Crystal record: Hf2ZrMoO8 (Amm2)

Hf2ZrMoO8 was modelled from Hf2ZrTiO8 (Amm2; itself made from HfO2 by substitution) by replacing Ti by Mo.

How was it computed?
Structure relaxed by PBE in the program Quantum ESPRESSO. Also run on that structure: the hybrid r2SCANh (VASP) and mBJ (VASP). Relaxed separately: the machine-learned potential PET-OMat-S.

Computing times, on virtual CPUs of a shared server
Method | k-points | One run
PBE (Quantum ESPRESSO) | 7×4×4 | 2.5 min on 6 CPUs
mBJ (VASP) | 7×4×4 | not given
r2SCANh (VASP) | 4×2×2 | not given
PET-OMat-S | n/a | under 1 s on 1 CPU
One run is the wall time to compute the 12-atom cell from scratch, at fixed geometry with those k-points, plus any analysis of its bands, orbitals and charges, which differs between methods.

The spins were started parallel, and another order may lie lower.

What does the calculation predict?
Band gap (eV): PBE gives 0.78, r2SCANh gives 2.69, mBJ gives 2.54
Formation energy (eV/atom): PBE gives −2.977
Spin moment per atom (μB): PBE gives 0.17, r2SCANh gives 0.17, mBJ gives 0.17
Volume per atom (Å³): PBE gives 11.00, PET-OMat-S gives 11.04
Bulk modulus (GPa): PET-OMat-S gives 175
Harmonic-mean electron mass (m_e): PBE gives 1.160
Harmonic-mean hole mass (m_e): PBE gives 1.72, mBJ gives 2.19

In PBE the valence edge is mainly Mo d and O p; the conduction edge is mainly Mo d.

What is known of its stability?
At 0 K, PET-OMat-S finds no imaginary vibration in a supercell of 24 atoms.

Where are the atoms?
The crystal is orthorhombic, Amm2 (No. 38), with a = 3.576 Å, b = 7.177 Å, c = 10.284 Å. Its sites are O 4e (1/2, 0.255, 0.1047), 2a (0, 0, 0.6412), 2a (0, 0, 0.3960), 4e (1/2, 0.246, 0.3560), 2a (0, 0, 0.1466), 2a (0, 0, 0.8936); Mo 2b (1/2, 0, 0.5003); Zr 2b (1/2, 0, 0.0005); Hf 4d (0, 0.251, 0.2502). Hf has 8 O at 2.09 to 2.34 Å; Zr has 8 O at 2.10 to 2.35 Å; Mo has 8 O at 2.06 to 2.31 Å.